Relaxed structures: Bi2In2Te3S3

In Bi2In2Te3S3, every In atom was replaced by Al, Ga, Y or Sb. Each began in the structure of Bi2In2Te3S3, and the atoms and the lattice relaxed within its symmetry.

Bi2In2Te3S3 (Pm), relaxed in HSE06+D3 (VASP):
{"group": "Pm", "cell": {"a": 7.221, "b": 4.049, "c": 10.08, "beta": 99.27}, "sites": [["Bi", "1a", 0.9973, 0, 0.0006], ["Bi", "1b", 0.4919, 0.5, 0.0067], ["In", "1a", 0.2109, 0, 0.6416], ["In", "1b", 0.6633, 0.5, 0.58], ["S", "1b", 0.1458, 0.5, 0.8166], ["S", "1b", 0.3183, 0.5, 0.5037], ["S", "1b", 0.8672, 0.5, 0.1337], ["Te", "1a", 0.3719, 0, 0.1923], ["Te", "1a", 0.6215, 0, 0.792], ["Te", "1a", 0.8549, 0, 0.4624]]}

Bi2In2Te3S3 (Pm), relaxed in r2SCAN+rVV10 (our DFT code):
{"group": "Pm", "cell": {"a": 7.194, "b": 4.074, "c": 9.986, "beta": 99.05}, "sites": [["Bi", "1a", 0.9968, 0, 0.0019], ["Bi", "1b", 0.4907, 0.5, 0.0101], ["In", "1a", 0.2125, 0, 0.6397], ["In", "1b", 0.6685, 0.5, 0.5785], ["S", "1b", 0.1397, 0.5, 0.815], ["S", "1b", 0.321, 0.5, 0.4994], ["S", "1b", 0.8649, 0.5, 0.1383], ["Te", "1a", 0.3709, 0, 0.1992], ["Te", "1a", 0.6202, 0, 0.7912], ["Te", "1a", 0.8579, 0, 0.4563]]}

Bi2Al2Te3S3 (Pm), relaxed in rVV10 (our DFT code):
{"group": "Pm", "cell": {"a": 7.068, "b": 3.95, "c": 10.022, "beta": 98.19}, "sites": [["Al", "1a", 0.2153, 0, 0.6371], ["Al", "1b", 0.6625, 0.5, 0.581], ["Bi", "1a", 0.9964, 0, 0.9964], ["Bi", "1b", 0.4876, 0.5, 0.0134], ["S", "1b", 0.1442, 0.5, 0.7915], ["S", "1b", 0.3338, 0.5, 0.5085], ["S", "1b", 0.8626, 0.5, 0.1434], ["Te", "1a", 0.3638, 0, 0.2108], ["Te", "1a", 0.6198, 0, 0.7796], ["Te", "1a", 0.8572, 0, 0.4679]]}

Bi2Al2Te3S3 (Pm), relaxed in r2SCAN+D3(BJ) (our DFT code):
{"group": "Pm", "cell": {"a": 6.94, "b": 3.876, "c": 10.037, "beta": 97.88}, "sites": [["Al", "1a", 0.2178, 0, 0.6392], ["Al", "1b", 0.6658, 0.5, 0.5868], ["Bi", "1a", 0.9957, 0, 0.992], ["Bi", "1b", 0.4861, 0.5, 0.0102], ["S", "1b", 0.1427, 0.5, 0.7908], ["S", "1b", 0.3365, 0.5, 0.5139], ["S", "1b", 0.8597, 0.5, 0.1361], ["Te", "1a", 0.361, 0, 0.2037], ["Te", "1a", 0.6185, 0, 0.7817], ["Te", "1a", 0.8594, 0, 0.4751]]}

Bi2Al2Te3S3 (Pm), relaxed in r2SCAN+rVV10 (our DFT code):
{"group": "Pm", "cell": {"a": 6.948, "b": 3.882, "c": 10.048, "beta": 97.76}, "sites": [["Al", "1a", 0.2182, 0, 0.6393], ["Al", "1b", 0.6665, 0.5, 0.5868], ["Bi", "1a", 0.9952, 0, 0.9921], ["Bi", "1b", 0.4854, 0.5, 0.0099], ["S", "1b", 0.1426, 0.5, 0.7911], ["S", "1b", 0.3374, 0.5, 0.514], ["S", "1b", 0.8586, 0.5, 0.136], ["Te", "1a", 0.3602, 0, 0.2035], ["Te", "1a", 0.6188, 0, 0.7819], ["Te", "1a", 0.8603, 0, 0.4749]]}

Bi2Ga2Te3S3 (Pm), unstable to distortion according to a learned potential, relaxed in rVV10 (our DFT code):
{"group": "Pm", "cell": {"a": 7.106, "b": 4.043, "c": 9.821, "beta": 98.63}, "sites": [["Bi", "1a", 0.9991, 0, 0.9998], ["Bi", "1b", 0.4923, 0.5, 0.0139], ["Ga", "1a", 0.2083, 0, 0.6329], ["Ga", "1b", 0.6589, 0.5, 0.5735], ["S", "1b", 0.1409, 0.5, 0.8067], ["S", "1b", 0.3267, 0.5, 0.4975], ["S", "1b", 0.8686, 0.5, 0.1501], ["Te", "1a", 0.3738, 0, 0.2151], ["Te", "1a", 0.6216, 0, 0.782], ["Te", "1a", 0.8529, 0, 0.458]]}

Bi2Ga2Te3S3 (Pm), unstable to distortion according to a learned potential, relaxed in r2SCAN+D3(BJ) (our DFT code):
{"group": "Pm", "cell": {"a": 6.948, "b": 3.933, "c": 9.914, "beta": 98.32}, "sites": [["Bi", "1a", 0.9984, 0, 0.994], ["Bi", "1b", 0.4906, 0.5, 0.0098], ["Ga", "1a", 0.2131, 0, 0.6379], ["Ga", "1b", 0.6623, 0.5, 0.5813], ["S", "1b", 0.1398, 0.5, 0.8006], ["S", "1b", 0.33, 0.5, 0.5068], ["S", "1b", 0.8652, 0.5, 0.14], ["Te", "1a", 0.3692, 0, 0.2058], ["Te", "1a", 0.6177, 0, 0.7828], ["Te", "1a", 0.8568, 0, 0.4705]]}

Bi2Ga2Te3S3 (Pm), unstable to distortion according to a learned potential, relaxed in r2SCAN+rVV10 (our DFT code):
{"group": "Pm", "cell": {"a": 6.95, "b": 3.937, "c": 9.919, "beta": 98.32}, "sites": [["Bi", "1a", 0.9985, 0, 0.9943], ["Bi", "1b", 0.4905, 0.5, 0.0096], ["Ga", "1a", 0.2134, 0, 0.638], ["Ga", "1b", 0.6624, 0.5, 0.5811], ["S", "1b", 0.1394, 0.5, 0.8007], ["S", "1b", 0.33, 0.5, 0.5066], ["S", "1b", 0.8651, 0.5, 0.1404], ["Te", "1a", 0.3693, 0, 0.2059], ["Te", "1a", 0.6177, 0, 0.7828], ["Te", "1a", 0.857, 0, 0.4703]]}

Bi2Y2Te3S3 (Pm), relaxed in rVV10 (our DFT code):
{"group": "Pm", "cell": {"a": 7.23, "b": 4.225, "c": 10.24, "beta": 99.24}, "sites": [["Bi", "1a", 0.9974, 0, 0.9955], ["Bi", "1b", 0.5026, 0.5, 0.0323], ["S", "1b", 0.0816, 0.5, 0.782], ["S", "1b", 0.3565, 0.5, 0.5057], ["S", "1b", 0.8718, 0.5, 0.1374], ["Te", "1a", 0.3608, 0, 0.2068], ["Te", "1a", 0.5973, 0, 0.808], ["Te", "1a", 0.8429, 0, 0.433], ["Y", "1a", 0.2118, 0, 0.6186], ["Y", "1b", 0.7206, 0.5, 0.6103]]}

Bi2Y2Te3S3 (Pm), relaxed in r2SCAN+D3(BJ) (our DFT code):
{"group": "Pm", "cell": {"a": 7.144, "b": 4.173, "c": 10.233, "beta": 99.0}, "sites": [["Bi", "1a", 0.9942, 0, 0.9927], ["Bi", "1b", 0.5, 0.5, 0.028], ["S", "1b", 0.0834, 0.5, 0.7867], ["S", "1b", 0.3585, 0.5, 0.5096], ["S", "1b", 0.866, 0.5, 0.1305], ["Te", "1a", 0.3588, 0, 0.1993], ["Te", "1a", 0.5993, 0, 0.8094], ["Te", "1a", 0.8466, 0, 0.4387], ["Y", "1a", 0.2141, 0, 0.6218], ["Y", "1b", 0.7222, 0.5, 0.6128]]}

Bi2Y2Te3S3 (Pm), relaxed in r2SCAN+rVV10 (our DFT code):
{"group": "Pm", "cell": {"a": 7.147, "b": 4.176, "c": 10.231, "beta": 99.06}, "sites": [["Bi", "1a", 0.9946, 0, 0.993], ["Bi", "1b", 0.5003, 0.5, 0.028], ["S", "1b", 0.0835, 0.5, 0.7867], ["S", "1b", 0.358, 0.5, 0.5092], ["S", "1b", 0.8667, 0.5, 0.131], ["Te", "1a", 0.3595, 0, 0.1997], ["Te", "1a", 0.5993, 0, 0.8094], ["Te", "1a", 0.8457, 0, 0.4382], ["Y", "1a", 0.2137, 0, 0.6217], ["Y", "1b", 0.7218, 0.5, 0.6127]]}

Bi2Sb2Te3S3 (Pm), relaxed in rVV10 (our DFT code):
{"group": "Pm", "cell": {"a": 7.201, "b": 4.227, "c": 10.234, "beta": 99.55}, "sites": [["Bi", "1a", 0.9983, 0, 0.0003], ["Bi", "1b", 0.49, 0.5, 0.0188], ["S", "1b", 0.1117, 0.5, 0.8108], ["S", "1b", 0.3466, 0.5, 0.4931], ["S", "1b", 0.8643, 0.5, 0.1391], ["Sb", "1a", 0.2168, 0, 0.6337], ["Sb", "1b", 0.7064, 0.5, 0.596], ["Te", "1a", 0.3667, 0, 0.2069], ["Te", "1a", 0.604, 0, 0.8076], ["Te", "1a", 0.8383, 0, 0.4232]]}

Bi2Sb2Te3S3 (Pm), relaxed in r2SCAN+D3(BJ) (our DFT code):
{"group": "Pm", "cell": {"a": 7.062, "b": 4.137, "c": 10.298, "beta": 98.49}, "sites": [["Bi", "1a", 0.9969, 0, 0.9996], ["Bi", "1b", 0.4849, 0.5, 0.0117], ["S", "1b", 0.1178, 0.5, 0.8142], ["S", "1b", 0.3545, 0.5, 0.5034], ["S", "1b", 0.8552, 0.5, 0.1312], ["Sb", "1a", 0.2256, 0, 0.6441], ["Sb", "1b", 0.7098, 0.5, 0.5943], ["Te", "1a", 0.3564, 0, 0.1975], ["Te", "1a", 0.6042, 0, 0.8063], ["Te", "1a", 0.838, 0, 0.4273]]}

Bi2Sb2Te3S3 (Pm), relaxed in r2SCAN+rVV10 (our DFT code):
{"group": "Pm", "cell": {"a": 7.063, "b": 4.139, "c": 10.299, "beta": 98.5}, "sites": [["Bi", "1a", 0.9968, 0, 0.9996], ["Bi", "1b", 0.485, 0.5, 0.012], ["S", "1b", 0.1175, 0.5, 0.8145], ["S", "1b", 0.3542, 0.5, 0.503], ["S", "1b", 0.8553, 0.5, 0.1317], ["Sb", "1a", 0.2254, 0, 0.6439], ["Sb", "1b", 0.7101, 0.5, 0.5943], ["Te", "1a", 0.3567, 0, 0.1979], ["Te", "1a", 0.6042, 0, 0.8063], ["Te", "1a", 0.8379, 0, 0.4266]]}

Bi2Ga2Te3S3 (Pm), held on the lattice of Bi2In2Te3S3, relaxed in HSE06+D3 (VASP):
{"group": "Pm", "cell": {"a": 7.217, "b": 4.048, "c": 10.058, "beta": 99.12}, "sites": [["Bi", "1a", 0.9944, 0, 0.9912], ["Bi", "1b", 0.4857, 0.5, 0.9995], ["Ga", "1a", 0.2239, 0, 0.645], ["Ga", "1b", 0.6583, 0.5, 0.5865], ["S", "1b", 0.1502, 0.5, 0.8062], ["S", "1b", 0.3342, 0.5, 0.516], ["S", "1b", 0.8651, 0.5, 0.1244], ["Te", "1a", 0.3635, 0, 0.1863], ["Te", "1a", 0.6097, 0, 0.7855], ["Te", "1a", 0.8582, 0, 0.4892]]}

Bi2Ga2Te3S3 (Pm), held on the lattice of Bi2In2Te3S3, relaxed in rVV10 (our DFT code):
{"group": "Pm", "cell": {"a": 7.329, "b": 4.166, "c": 9.921, "beta": 99.37}, "sites": [["Bi", "1a", 0.9974, 0, 0.9989], ["Bi", "1b", 0.4914, 0.5, 0.0094], ["Ga", "1a", 0.2116, 0, 0.6347], ["Ga", "1b", 0.6542, 0.5, 0.5759], ["S", "1b", 0.1459, 0.5, 0.8117], ["S", "1b", 0.3289, 0.5, 0.5015], ["S", "1b", 0.8698, 0.5, 0.1414], ["Te", "1a", 0.3761, 0, 0.2053], ["Te", "1a", 0.6183, 0, 0.7844], ["Te", "1a", 0.8495, 0, 0.4665]]}

Bi2Ga2Te3S3 (Pm), held on the lattice of Bi2In2Te3S3, relaxed in r2SCAN+D3(BJ) (our DFT code):
{"group": "Pm", "cell": {"a": 7.197, "b": 4.071, "c": 9.992, "beta": 99.02}, "sites": [["Bi", "1a", 0.9948, 0, 0.9928], ["Bi", "1b", 0.4862, 0.5, 0.0026], ["Ga", "1a", 0.2225, 0, 0.6423], ["Ga", "1b", 0.6597, 0.5, 0.5844], ["S", "1b", 0.146, 0.5, 0.8057], ["S", "1b", 0.3348, 0.5, 0.5118], ["S", "1b", 0.8644, 0.5, 0.1293], ["Te", "1a", 0.366, 0, 0.1928], ["Te", "1a", 0.6103, 0, 0.7846], ["Te", "1a", 0.8585, 0, 0.4834]]}

Bi2Ga2Te3S3 (Pm), held on the lattice of Bi2In2Te3S3, relaxed in r2SCAN+rVV10 (our DFT code):
{"group": "Pm", "cell": {"a": 7.195, "b": 4.075, "c": 9.992, "beta": 99.11}, "sites": [["Bi", "1a", 0.9955, 0, 0.9928], ["Bi", "1b", 0.4871, 0.5, 0.0029], ["Ga", "1a", 0.2219, 0, 0.6422], ["Ga", "1b", 0.6591, 0.5, 0.584], ["S", "1b", 0.1455, 0.5, 0.8058], ["S", "1b", 0.3338, 0.5, 0.5114], ["S", "1b", 0.8653, 0.5, 0.1298], ["Te", "1a", 0.3674, 0, 0.1934], ["Te", "1a", 0.6103, 0, 0.7847], ["Te", "1a", 0.8574, 0, 0.4826]]}
